Crystal record: Ti2RuAl2 (R3m)

Ti2RuAl2 was derived from Ti2CoAl2 (R3m; itself made from Al by substitution) by replacing Co by Ru.

Quantum ESPRESSO relaxed the cell in PBEsol, with GBRV 1.5 ultrasoft PBEsol pseudopotentials, cutoffs of 45 Ry for the orbitals and 360 Ry for the density, and Gaussian smearing of 0.1 eV. That geometry also served for r2SCAN (VASP). A copy was also relaxed with the machine-learned potential SevenNet-0.

Computing times, on virtual CPUs of a shared Intel Xeon server
Method | k-points | One run
PBEsol (Quantum ESPRESSO) | 14×14×14 | 3.7 min on 8 CPUs
r2SCAN (VASP) | 14×14×14 | not given
SevenNet-0 | n/a | under 1 s on 1 CPU
One run is the wall time to compute the 5-atom cell from scratch, at fixed geometry with those k-points, plus any analysis of its bands, orbitals and charges, which differs between methods.

The density of states is a broadened average over interpolated bands, and can be 20% or more from the value at the Fermi level itself.

The crystal is trigonal (R3m). Its primitive cell in extended XYZ format, in Å:
5
Lattice="1.4429 2.4992 0 -1.4429 2.4992 0 0 -1.6661 10.7961" pbc="T T T"
Al 0 1.666 8.85
Al 0 0 6.526
Ti 0 3.332 4.219
Ti 0 1.666 1.97
Ru 0 0 0.027

At 0 K, SevenNet-0 finds no imaginary vibration in a supercell of 80 atoms.

Property | PBEsol | SevenNet-0 | r2SCAN
Formation energy (eV/atom) | −0.187 | −0.357 | n/a
Volume per atom (Å³) | 15.57 | 15.93 | n/a
Bulk modulus (GPa) | n/a | 125 | n/a
Density of states at E_F (states/eV per atom) | 0.74 | n/a | 0.65

It has no band gap in PBEsol.